Crystal record: AlCoTeSe (P3m1)

AlCoTeSe was built from ScCoTeSe (P3m1; itself made from ScTe by substitution) by replacing Sc by Al.

Method
LDA: plane-wave DFT (VASP), gave the structure
PET-OMat-S: machine-learned potential, relaxed for itself

Computing times, on virtual CPUs of a shared server
Method | k-points | One run
LDA (VASP) | 11×11×6 | 1.7 min on 1 CPU
PET-OMat-S | n/a | under 1 s on 1 CPU
One run is the wall time to compute the 4-atom cell from scratch, at fixed geometry with those k-points, plus any analysis of its bands, orbitals and charges, which differs between methods.

The cell's proportions changed by 38% as it relaxed. A machine-learned potential finds that this structure, once disturbed, distorts and gains at least 88 meV per atom. The density of states is a broadened average over interpolated bands, and can be 20% or more from the value at the Fermi level itself. The properties listed below are for a state with no moment on Co. The Fermi velocity is from interpolated bands, which at times puts it 10 to 20% too low.

Structure
The crystal is trigonal, P3m1 (No. 156), with a = 4.103 Å, c = 4.932 Å. Its sites are Al 1a (0, 0, 0.515); Co 1a (0, 0, 0.004); Se 1c (2/3, 1/3, 0.774); Te 1b (1/3, 2/3, 0.207).

Stability
At 0 K, PET-OMat-S finds it unstable against strain.

Properties
Method | Formation energy (eV/atom) | Volume per atom (Å³) | Density of states at E_F (states/eV per atom) | Mean Fermi velocity (10⁵ m/s)
LDA | −0.211 | 17.97 | 0.63 | 4.5
PET-OMat-S | −0.141 | 19.48 | n/a | n/a

It has no band gap in LDA, and the states at the Fermi level are mainly Co d.